Relaxed structures: Sr2Cu2ZnO2Se2

Films of Sr2Cu2ZnO2Se2 with (100) faces were cut to different thicknesses. Each has the bulk's composition, and bare surfaces. Indices refer to the conventional cell of the ordered crystal (I4/mmm). The in-plane lattice was held at the bulk's, and all atoms relaxed.

Sr2Cu2ZnO2Se2 (I4/mmm), relaxed in HSE06:
{"group": "I4/mmm", "cell": {"a": 4.063, "c": 18.505}, "sites": [["Cu", "4d", 0, 0.5, 0.25], ["O", "4c", 0, 0.5, 0], ["Se", "4e", 0, 0, 0.1691], ["Sr", "4e", 0, 0, 0.4128], ["Zn", "2a", 0, 0, 0]]}

Sr2Cu2ZnO2Se2 (I4/mmm), relaxed in PBEsol:
{"group": "I4/mmm", "cell": {"a": 4.029, "c": 18.086}, "sites": [["Cu", "4d", 0, 0.5, 0.25], ["O", "4c", 0, 0.5, 0], ["Se", "4e", 0, 0, 0.1697], ["Sr", "4e", 0, 0, 0.4112], ["Zn", "2a", 0, 0, 0]]}

Sr2Cu2ZnO2Se2 (I4/mmm), relaxed in r2SCAN+D3(BJ)-ATM:
{"group": "I4/mmm", "cell": {"a": 4.038, "c": 18.285}, "sites": [["Cu", "4d", 0, 0.5, 0.25], ["O", "4c", 0, 0.5, 0], ["Se", "4e", 0, 0, 0.1695], ["Sr", "4e", 0, 0, 0.4117], ["Zn", "2a", 0, 0, 0]]}

The (100) surface of Sr2Cu2ZnO2Se2 (I4/mmm), 4.0 Å film, relaxed in HSE06:
18
Lattice="18.5076 0 0 0 4.0627 0 0 0 15.0144" pbc="T T F"
O 0 0 6.315
Se 6.191 2.031 6.523
Se 12.317 2.031 6.523
O 9.254 0 6.644
Sr 1.605 2.031 6.635
Zn 9.254 2.031 6.631
Sr 16.903 2.031 6.635
Cu 4.945 0 6.863
Cu 13.563 0 6.863
Cu 4.309 2.031 8.151
Cu 14.199 2.031 8.151
Zn 0 0 8.383
Sr 7.649 0 8.379
Sr 10.859 0 8.379
O 0 2.031 8.37
Se 3.063 0 8.492
Se 15.445 0 8.492
O 9.254 2.031 8.699

The (100) surface of Sr2Cu2ZnO2Se2 (I4/mmm), 4.0 Å film, relaxed in PBEsol:
18
Lattice="18.0868 0 0 0 4.0287 0 0 0 15.0144" pbc="T T F"
O 0 0 6.212
Sr 1.597 2.014 6.54
Se 6.073 2.014 6.51
Se 12.014 2.014 6.51
Sr 16.49 2.014 6.54
O 9.043 0 6.745
Zn 9.043 2.014 6.721
Cu 4.856 0 6.928
Cu 13.231 0 6.928
Cu 4.187 2.014 8.087
Cu 13.899 2.014 8.087
Zn 0 0 8.294
O 0 2.014 8.269
Se 2.971 0 8.504
Sr 7.447 0 8.475
Sr 10.64 0 8.475
Se 15.116 0 8.504
O 9.043 2.014 8.802

The (100) surface of Sr2Cu2ZnO2Se2 (I4/mmm), 4.0 Å film, relaxed in r2SCAN:
18
Lattice="18.4386 0 0 0 4.0506 0 0 0 15.0144" pbc="T T F"
O 0 0 6.268
Se 6.175 2.025 6.51
Se 12.263 2.025 6.51
Sr 1.611 2.025 6.582
Sr 16.827 2.025 6.582
O 9.219 0 6.689
Zn 9.219 2.025 6.671
Cu 4.949 0 6.933
Cu 13.489 0 6.933
Cu 4.27 2.025 8.081
Cu 14.168 2.025 8.081
Zn 0 0 8.344
O 0 2.025 8.325
Sr 7.608 0 8.433
Sr 10.83 0 8.433
Se 3.044 0 8.505
Se 15.394 0 8.505
O 9.219 2.025 8.747

The (100) surface of Sr2Cu2ZnO2Se2 (I4/mmm), 4.0 Å film, relaxed in r2SCAN+D3(BJ)-ATM:
18
Lattice="18.2877 0 0 0 4.038 0 0 0 15.0144" pbc="T T F"
O 0 0 6.284
Se 6.114 2.019 6.474
Se 12.173 2.019 6.474
Sr 1.61 2.019 6.597
Zn 9.144 2.019 6.648
Sr 16.678 2.019 6.597
O 9.144 0 6.671
Cu 4.888 0 6.915
Cu 13.4 0 6.915
Cu 4.256 2.019 8.1
Cu 14.032 2.019 8.1
O 0 2.019 8.343
Zn 0 0 8.366
Sr 7.534 0 8.418
Sr 10.753 0 8.418
Se 3.03 0 8.54
Se 15.258 0 8.54
O 9.144 2.019 8.73

The (100) surface of Sr2Cu2ZnO2Se2 (I4/mmm), 6.0 Å film, relaxed in HSE06:
27
Lattice="18.5076 0 0 0 4.0627 0 0 0 17.0288" pbc="T T F"
Se 5.714 2.031 6.248
Se 12.794 2.031 6.248
O 0 0 6.381
Zn 9.254 2.031 6.508
O 9.254 0 6.571
Sr 1.64 2.031 6.6
Sr 16.867 2.031 6.6
Cu 4.723 0 6.902
Cu 13.785 0 6.902
Zn 0 0 8.514
Se 2.841 0 8.514
Sr 7.646 0 8.514
Sr 10.861 0 8.514
Se 15.667 0 8.514
O 0 2.031 8.514
Cu 5.064 2.031 8.514
O 9.254 2.031 8.514
Cu 13.443 2.031 8.514
Cu 4.723 0 10.127
Cu 13.785 0 10.127
Sr 1.64 2.031 10.429
Sr 16.867 2.031 10.429
O 9.254 0 10.458
Zn 9.254 2.031 10.521
O 0 0 10.648
Se 5.714 2.031 10.781
Se 12.794 2.031 10.781

The (100) surface of Sr2Cu2ZnO2Se2 (I4/mmm), 6.0 Å film, relaxed in PBEsol:
27
Lattice="18.0868 0 0 0 4.0287 0 0 0 17.0288" pbc="T T F"
Se 5.583 2.014 6.259
Se 12.503 2.014 6.259
O 0 0 6.37
Zn 9.043 2.014 6.507
O 9.043 0 6.579
Sr 1.632 2.014 6.59
Sr 16.455 2.014 6.59
Cu 4.629 0 6.984
Cu 13.458 0 6.984
Zn 0 0 8.514
Se 2.766 0 8.514
Sr 7.45 0 8.514
Sr 10.637 0 8.514
Se 15.32 0 8.514
O 0 2.014 8.514
Cu 4.899 2.014 8.514
O 9.043 2.014 8.514
Cu 13.188 2.014 8.514
Cu 4.629 0 10.045
Cu 13.458 0 10.045
O 9.043 0 10.45
Sr 1.632 2.014 10.438
Sr 16.455 2.014 10.438
Zn 9.043 2.014 10.522
O 0 0 10.658
Se 5.583 2.014 10.769
Se 12.503 2.014 10.769

The (100) surface of Sr2Cu2ZnO2Se2 (I4/mmm), 6.0 Å film, relaxed in r2SCAN:
27
Lattice="18.4386 0 0 0 4.0506 0 0 0 17.0288" pbc="T T F"
Se 5.673 2.025 6.25
Se 12.765 2.025 6.25
O 0 0 6.369
Zn 9.219 2.025 6.506
O 9.219 0 6.567
Sr 1.645 2.025 6.58
Sr 16.793 2.025 6.58
Cu 4.72 0 6.999
Cu 13.719 0 6.999
Zn 0 0 8.514
Se 2.811 0 8.514
Sr 7.609 0 8.514
Sr 10.83 0 8.514
Se 15.628 0 8.514
O 0 2.025 8.514
Cu 5.062 2.025 8.514
O 9.219 2.025 8.514
Cu 13.376 2.025 8.514
Cu 4.72 0 10.029
Cu 13.719 0 10.029
Sr 1.645 2.025 10.449
Sr 16.793 2.025 10.449
O 9.219 0 10.462
Zn 9.219 2.025 10.522
O 0 0 10.659
Se 5.673 2.025 10.779
Se 12.765 2.025 10.779

The (100) surface of Sr2Cu2ZnO2Se2 (I4/mmm), 6.0 Å film, relaxed in r2SCAN+D3(BJ)-ATM:
27
Lattice="18.2877 0 0 0 4.038 0 0 0 17.0288" pbc="T T F"
Se 5.641 2.019 6.252
Se 12.647 2.019 6.252
O 0 0 6.36
Zn 9.144 2.019 6.504
O 9.144 0 6.562
Sr 1.642 2.019 6.574
Sr 16.645 2.019 6.574
Cu 4.682 0 6.994
Cu 13.606 0 6.994
Zn 0 0 8.514
Se 2.79 0 8.514
Sr 7.542 0 8.514
Sr 10.746 0 8.514
Se 15.498 0 8.514
O 0 2.019 8.514
Cu 4.999 2.019 8.514
O 9.144 2.019 8.514
Cu 13.288 2.019 8.514
Cu 4.682 0 10.035
Cu 13.606 0 10.035
O 9.144 0 10.466
Sr 1.642 2.019 10.455
Zn 9.144 2.019 10.525
Sr 16.645 2.019 10.455
O 0 0 10.668
Se 5.641 2.019 10.777
Se 12.647 2.019 10.777

The (100) surface of Sr2Cu2ZnO2Se2 (I4/mmm), 8.1 Å film, relaxed in HSE06:
36
Lattice="18.5076 0 0 0 4.0627 0 0 0 19.0432" pbc="T T F"
O 9.254 0 6.232
Zn 9.254 2.031 6.201
Se 5.685 2.031 6.273
Se 12.823 2.031 6.273
O 0 0 6.638
Cu 4.661 0 6.896
Cu 13.846 0 6.896
Sr 1.605 2.031 6.863
Sr 16.903 2.031 6.863
Sr 7.612 0 8.103
Sr 10.896 0 8.103
O 9.254 2.031 8.211
Cu 4.646 2.031 8.535
Cu 13.862 2.031 8.535
Se 2.966 0 8.698
Se 15.542 0 8.698
O 0 2.031 8.723
Zn 0 0 8.798
Zn 9.254 2.031 10.246
O 9.254 0 10.32
Se 6.288 2.031 10.345
Se 12.22 2.031 10.345
Cu 4.608 0 10.508
Cu 13.9 0 10.508
O 0 0 10.832
Sr 1.642 2.031 10.94
Sr 16.866 2.031 10.94
Cu 4.593 2.031 12.148
Cu 13.915 2.031 12.148
Sr 7.649 0 12.18
Sr 10.859 0 12.18
O 9.254 2.031 12.405
Zn 0 0 12.842
Se 3.569 0 12.77
Se 14.938 0 12.77
O 0 2.031 12.811

The (100) surface of Sr2Cu2ZnO2Se2 (I4/mmm), 8.1 Å film, relaxed in PBEsol:
36
Lattice="18.0868 0 0 0 4.0287 0 0 0 19.0432" pbc="T T F"
O 9.043 0 6.188
Zn 9.043 2.014 6.154
Se 5.373 2.014 6.278
Se 12.714 2.014 6.278
O 0 0 6.66
Sr 1.604 2.014 6.874
Sr 16.483 2.014 6.874
Cu 4.465 0 7.034
Cu 13.622 0 7.034
Sr 7.417 0 8.073
Sr 10.67 0 8.073
O 9.043 2.014 8.151
Cu 4.49 2.014 8.598
Cu 13.597 2.014 8.598
Zn 0 0 8.821
Se 2.829 0 8.796
Se 15.257 0 8.796
O 0 2.014 8.769
Se 6.214 2.014 10.247
Zn 9.043 2.014 10.223
Se 11.873 2.014 10.247
O 9.043 0 10.275
Cu 4.554 0 10.445
Cu 13.533 0 10.445
O 0 0 10.892
Sr 1.626 2.014 10.97
Sr 16.461 2.014 10.97
Cu 4.579 2.014 12.009
Cu 13.508 2.014 12.009
Sr 7.44 0 12.169
Sr 10.647 0 12.169
O 9.043 2.014 12.384
Se 3.67 0 12.765
Se 14.416 0 12.765
Zn 0 0 12.889
O 0 2.014 12.855

The (100) surface of Sr2Cu2ZnO2Se2 (I4/mmm), 8.1 Å film, relaxed in r2SCAN:
36
Lattice="18.4386 0 0 0 4.0506 0 0 0 19.0432" pbc="T T F"
O 9.219 0 6.176
Zn 9.219 2.025 6.152
Se 5.524 2.025 6.267
Se 12.914 2.025 6.267
O 0 0 6.665
Sr 1.615 2.025 6.87
Sr 16.823 2.025 6.87
Cu 4.586 0 7.011
Cu 13.852 0 7.011
Sr 7.573 0 8.065
Sr 10.866 0 8.065
O 9.219 2.025 8.153
Cu 4.614 2.025 8.575
Cu 13.825 2.025 8.575
Zn 0 0 8.83
Se 2.908 0 8.768
Se 15.53 0 8.768
O 0 2.025 8.771
Zn 9.219 2.025 10.214
O 9.219 0 10.273
Se 6.311 2.025 10.276
Se 12.128 2.025 10.276
Cu 4.606 0 10.469
Cu 13.833 0 10.469
O 0 0 10.89
Sr 1.646 2.025 10.978
Sr 16.792 2.025 10.978
Cu 4.633 2.025 12.032
Cu 13.806 2.025 12.032
Sr 7.604 0 12.173
Sr 10.835 0 12.173
O 9.219 2.025 12.378
Se 3.695 0 12.776
Se 14.743 0 12.776
Zn 0 0 12.891
O 0 2.025 12.867

The (100) surface of Sr2Cu2ZnO2Se2 (I4/mmm), 8.1 Å film, relaxed in r2SCAN+D3(BJ)-ATM:
36
Lattice="18.2877 0 0 0 4.038 0 0 0 19.0432" pbc="T T F"
O 9.144 0 6.19
Zn 9.144 2.019 6.168
Se 5.493 2.019 6.273
Se 12.795 2.019 6.273
O 0 0 6.638
Sr 1.612 2.019 6.848
Sr 16.676 2.019 6.848
Cu 4.551 0 7.016
Cu 13.737 0 7.016
Sr 7.508 0 8.084
Sr 10.78 0 8.084
O 9.144 2.019 8.17
Cu 4.567 2.019 8.581
Cu 13.721 2.019 8.581
O 0 2.019 8.749
Zn 0 0 8.813
Se 2.879 0 8.766
Se 15.408 0 8.766
Zn 9.144 2.019 10.23
O 9.144 0 10.294
Se 6.264 2.019 10.277
Se 12.023 2.019 10.277
Cu 4.577 0 10.463
Cu 13.71 0 10.463
O 0 0 10.873
Sr 1.636 2.019 10.959
Sr 16.652 2.019 10.959
Cu 4.593 2.019 12.027
Cu 13.695 2.019 12.027
Sr 7.532 0 12.195
Sr 10.756 0 12.195
O 9.144 2.019 12.406
Se 3.651 0 12.77
Se 14.636 0 12.77
Zn 0 0 12.875
O 0 2.019 12.853
